Monoclinic SiGe3P4Br4 from first principles

SiGe3P4Br4 was derived from SiPI (Ima2; itself made from SiS2 by substitution) by replacing I by Br, then replacing 75% of the Si by Ge in an ordered pattern.

How was it computed?
VASP relaxed the cell in rev-vdW-DF2, with PBE PAW potentials (Si, P, Ge_d, Br), a 500 eV cutoff, Gaussian smearing of 0.1 eV.

Computing times, on virtual CPUs of a shared server
Method | k-points | One run
rev-vdW-DF2 (VASP) | 5×5×4 | 2.7 min on 6 CPUs
One run is the wall time to compute the 12-atom cell from scratch, at fixed geometry with those k-points, plus any analysis of its bands, orbitals and charges, which differs between methods.

The formation energy's elemental references include the Br2 molecule and orthorhombic P.

Where are the atoms?
The crystal is monoclinic (C2). Its primitive cell in POSCAR format:
SiGe3P4Br4
1.0
-5.8174 -2.4852 3.1042
5.8174 -2.4852 3.1042
0 4.6094 5.9045
Ge Si P Br
3 1 4 4
Direct
0.0426 0.4385 0.7613
0.5615 0.9574 0.2387
0.7525 0.2475 0.5
0.24 0.76 0
0.5822 0.8613 0.9725
0.1065 0.381 0.4834
0.1387 0.4178 0.0275
0.619 0.8935 0.5166
0.6137 0.3827 0.7503
0.1032 0.8772 0.2386
0.6173 0.3863 0.2497
0.1228 0.8968 0.7614

Si has 2 Br at 2.31 and 2 P at 2.22 Å.

What is known of its stability?
Its rev-vdW-DF2 energy of mixing from SiPBr and GePBr in the Ima2 structure is −14 meV/atom.

What does the calculation predict?
Band gap (eV): rev-vdW-DF2 gives 0.35
Formation energy (eV/atom): rev-vdW-DF2 gives −0.025
Volume per atom (Å³): rev-vdW-DF2 gives 28.10

In rev-vdW-DF2 the gap is indirect; the valence edge is mainly P p; the conduction edge is mainly P p, Ge p and Ge s. Local-orbital LDA in the program SIESTA has no result, as its relaxation didn't settle in 14 steps.